ScNbO4 (P21/c)

This crystal was derived from AlNbO4 (P21/c; itself made from SnO2 by substitution) by replacing Al by In, then replacing In by Sc.

How was it computed?
PBE: plane-wave DFT (GPAW), gave the structure
PET-OMat-S: machine-learned potential, relaxed for itself

Computing times, on virtual CPUs of a shared server
Method | k-points | One run
PBE (GPAW) | 7×7×7 | 6.2 min on 8 CPUs
PET-OMat-S | n/a | under 1 s on 1 CPU
One run is the wall time to compute the 12-atom cell from scratch, at fixed geometry with those k-points, plus any analysis of its bands, orbitals and charges, which differs between methods.

A machine-learned potential finds that this structure, once disturbed, distorts and gains at least 104 meV per atom.

Where are the atoms?
The crystal is monoclinic (P21/c). Its primitive cell in POSCAR format:
ScNbO4
1.0
5.1359 0 0.2559
0 5.0545 0
0.2536 0 5.1524
O Sc Nb
8 2 2
Direct
0.3304 0.1581 0.8623
0.1479 0.8288 0.3085
0.8521 0.3288 0.1915
0.6696 0.6581 0.6377
0.3304 0.3419 0.3623
0.1479 0.6712 0.8085
0.8521 0.1712 0.6915
0.6696 0.8419 0.1377
0.5 0.5 0
0.5 0 0.5
0 0.5 0.5
0 0 0

Sc has 6 O at 2.09 to 2.31 Å; Nb has 6 O at 1.95 to 2.04 Å.

What is known of its stability?
At 0 K, PET-OMat-S finds it unstable, with imaginary vibration at the zone centre (down to 167i cm⁻¹).

What does the calculation predict?
Property | PBE | PET-OMat-S
Band gap (eV) | 2.26 | n/a
Formation energy (eV/atom) | −2.926 | n/a
Volume per atom (Å³) | 11.12 | 11.30
Bulk modulus (GPa) | n/a | 192

In PBE the gap is indirect; the valence edge is mainly O p; the conduction edge is mainly Nb d.